Relaxed structures: In2S

Biaxial strain was applied to In2S in the (001) plane. Positive strain is tensile. The atoms and the rest of the lattice relaxed, so that the only stress is the imposed one.

In2S (Cmcm), relaxed in r2SCAN+D4+SOC (our DFT code):
{"group": "Cmcm", "cell": {"a": 3.927, "b": 12.558, "c": 5.907}, "sites": [["In", "4c", 0, 0.0179, 0.25], ["In", "4c", 0, 0.3287, 0.25], ["S", "4c", 0, 0.3203, 0.75]]}

In2S (Cmcm), relaxed in SCAN+rVV10 (VASP):
{"group": "Cmcm", "cell": {"a": 3.935, "b": 12.513, "c": 5.891}, "sites": [["In", "4c", 0, 0.0173, 0.75], ["In", "4c", 0, 0.3294, 0.75], ["S", "4c", 0, 0.3196, 0.25]]}

In2S (Cmcm), relaxed in HSE06 (our DFT code):
{"group": "Cmcm", "cell": {"a": 3.953, "b": 12.693, "c": 5.966}, "sites": [["In", "4c", 0, 0.022, 0.75], ["In", "4c", 0, 0.3282, 0.75], ["S", "4c", 0, 0.3221, 0.25]]}

In2S (Cmcm), relaxed in HSE12s (our DFT code):
{"group": "Cmcm", "cell": {"a": 3.932, "b": 12.695, "c": 5.948}, "sites": [["In", "4c", 0, 0.0205, 0.25], ["In", "4c", 0, 0.3276, 0.25], ["S", "4c", 0, 0.3209, 0.75]]}

In2S (Cmcm), relaxed in vdW-DF-C09 (SIESTA):
{"group": "Cmcm", "cell": {"a": 3.969, "b": 12.625, "c": 5.921}, "sites": [["In", "4c", 0, 0.0207, 0.25], ["In", "4c", 0, 0.3311, 0.25], ["S", "4c", 0, 0.3229, 0.75]]}

In2S (Cmcm), -1.5% biaxial strain in the (001) plane, relaxed in r2SCAN (our DFT code):
{"group": "Cmcm", "cell": {"a": 3.896, "b": 12.419, "c": 5.972}, "sites": [["In", "4c", 0, 0.0175, 0.25], ["In", "4c", 0, 0.3288, 0.25], ["S", "4c", 0, 0.321, 0.75]]}

In2S (Cmcm), -1.5% biaxial strain in the (001) plane, relaxed in PBEsol (our DFT code):
{"group": "Cmcm", "cell": {"a": 3.837, "b": 12.381, "c": 5.878}, "sites": [["In", "4c", 0, 0.0206, 0.25], ["In", "4c", 0, 0.3314, 0.25], ["S", "4c", 0, 0.3206, 0.75]]}

In2S (Cmcm), -1.5% biaxial strain in the (001) plane, relaxed in r2SCAN+D4+SOC (our DFT code):
{"group": "Cmcm", "cell": {"a": 3.869, "b": 12.368, "c": 5.925}, "sites": [["In", "4c", 0, 0.017, 0.25], ["In", "4c", 0, 0.3294, 0.25], ["S", "4c", 0, 0.3203, 0.75]]}

In2S (Cmcm), -1.5% biaxial strain in the (001) plane, relaxed in HSE06 (our DFT code):
{"group": "Cmcm", "cell": {"a": 3.895, "b": 12.507, "c": 5.973}, "sites": [["In", "4c", 0, 0.0201, 0.75], ["In", "4c", 0, 0.3287, 0.75], ["S", "4c", 0, 0.3213, 0.25]]}

In2S (Cmcm), -3% biaxial strain in the (001) plane, relaxed in r2SCAN (our DFT code):
{"group": "Cmcm", "cell": {"a": 3.837, "b": 12.23, "c": 5.995}, "sites": [["In", "4c", 0, 0.0167, 0.25], ["In", "4c", 0, 0.3296, 0.25], ["S", "4c", 0, 0.3212, 0.75]]}

In2S (Cmcm), -3% biaxial strain in the (001) plane, relaxed in PBEsol (our DFT code):
{"group": "Cmcm", "cell": {"a": 3.778, "b": 12.192, "c": 5.901}, "sites": [["In", "4c", 0, 0.0196, 0.25], ["In", "4c", 0, 0.3321, 0.25], ["S", "4c", 0, 0.3205, 0.75]]}

In2S (Cmcm), -3% biaxial strain in the (001) plane, relaxed in r2SCAN+D4+SOC (our DFT code):
{"group": "Cmcm", "cell": {"a": 3.81, "b": 12.18, "c": 5.947}, "sites": [["In", "4c", 0, 0.0166, 0.25], ["In", "4c", 0, 0.3303, 0.25], ["S", "4c", 0, 0.3206, 0.75]]}

In2S (Cmcm), -3% biaxial strain in the (001) plane, relaxed in HSE06 (our DFT code):
{"group": "Cmcm", "cell": {"a": 3.836, "b": 12.316, "c": 5.986}, "sites": [["In", "4c", 0, 0.0192, 0.25], ["In", "4c", 0, 0.3295, 0.25], ["S", "4c", 0, 0.3209, 0.75]]}

In2S (Cmcm), -4.5% biaxial strain in the (001) plane, relaxed in r2SCAN (our DFT code):
{"group": "Cmcm", "cell": {"a": 3.778, "b": 12.041, "c": 6.022}, "sites": [["In", "4c", 0, 0.0166, 0.75], ["In", "4c", 0, 0.3306, 0.75], ["S", "4c", 0, 0.3212, 0.25]]}

In2S (Cmcm), -4.5% biaxial strain in the (001) plane, relaxed in PBEsol (our DFT code):
{"group": "Cmcm", "cell": {"a": 3.72, "b": 12.003, "c": 5.925}, "sites": [["In", "4c", 0, 0.0192, 0.75], ["In", "4c", 0, 0.333, 0.75], ["S", "4c", 0, 0.3203, 0.25]]}

In2S (Cmcm), -4.5% biaxial strain in the (001) plane, relaxed in r2SCAN+D4+SOC (our DFT code):
{"group": "Cmcm", "cell": {"a": 3.751, "b": 11.991, "c": 5.974}, "sites": [["In", "4c", 0, 0.0166, 0.25], ["In", "4c", 0, 0.3314, 0.25], ["S", "4c", 0, 0.3206, 0.75]]}

In2S (Cmcm), -4.5% biaxial strain in the (001) plane, relaxed in SCAN+rVV10 (VASP):
{"group": "Cmcm", "cell": {"a": 3.758, "b": 11.95, "c": 5.964}, "sites": [["In", "4c", 0, 0.0152, 0.25], ["In", "4c", 0, 0.3315, 0.25], ["S", "4c", 0, 0.3207, 0.75]]}

In2S (Cmcm), -4.5% biaxial strain in the (001) plane, relaxed in HSE06 (our DFT code):
{"group": "Cmcm", "cell": {"a": 3.777, "b": 12.126, "c": 6.005}, "sites": [["In", "4c", 0, 0.0185, 0.25], ["In", "4c", 0, 0.3304, 0.25], ["S", "4c", 0, 0.3207, 0.75]]}

In2S (Cmcm), -4.5% biaxial strain in the (001) plane, relaxed in HSE12s (our DFT code):
{"group": "Cmcm", "cell": {"a": 3.757, "b": 12.121, "c": 5.999}, "sites": [["In", "4c", 0, 0.0184, 0.75], ["In", "4c", 0, 0.3305, 0.75], ["S", "4c", 0, 0.3199, 0.25]]}

In2S (Cmcm), -4.5% biaxial strain in the (001) plane, relaxed in vdW-DF-C09 (SIESTA):
{"group": "Cmcm", "cell": {"a": 3.79, "b": 12.056, "c": 5.963}, "sites": [["In", "4c", 0, 0.018, 0.25], ["In", "4c", 0, 0.333, 0.25], ["S", "4c", 0, 0.3215, 0.75]]}

In2S (Cmcm), -4.5% biaxial strain in the (001) plane, other dimensions held, relaxed in r2SCAN (our DFT code):
{"group": "Cmcm", "cell": {"a": 3.778, "b": 12.041, "c": 5.954}, "sites": [["In", "4c", 0, 0.017, 0.75], ["In", "4c", 0, 0.3313, 0.75], ["S", "4c", 0, 0.3205, 0.25]]}

In2S (Cmcm), -4.5% biaxial strain in the (001) plane, other dimensions held, relaxed in PBEsol (our DFT code):
{"group": "Cmcm", "cell": {"a": 3.72, "b": 12.003, "c": 5.859}, "sites": [["In", "4c", 0, 0.0198, 0.75], ["In", "4c", 0, 0.3338, 0.75], ["S", "4c", 0, 0.3195, 0.25]]}

In2S (Cmcm), -4.5% biaxial strain in the (001) plane, other dimensions held, relaxed in r2SCAN+D4+SOC (our DFT code):
{"group": "Cmcm", "cell": {"a": 3.751, "b": 11.991, "c": 5.907}, "sites": [["In", "4c", 0, 0.017, 0.25], ["In", "4c", 0, 0.3321, 0.25], ["S", "4c", 0, 0.3199, 0.75]]}

In2S (Cmcm), -4.5% biaxial strain in the (001) plane, other dimensions held, relaxed in HSE06 (our DFT code):
{"group": "Cmcm", "cell": {"a": 3.777, "b": 12.126, "c": 5.968}, "sites": [["In", "4c", 0, 0.0188, 0.25], ["In", "4c", 0, 0.3309, 0.25], ["S", "4c", 0, 0.3202, 0.75]]}
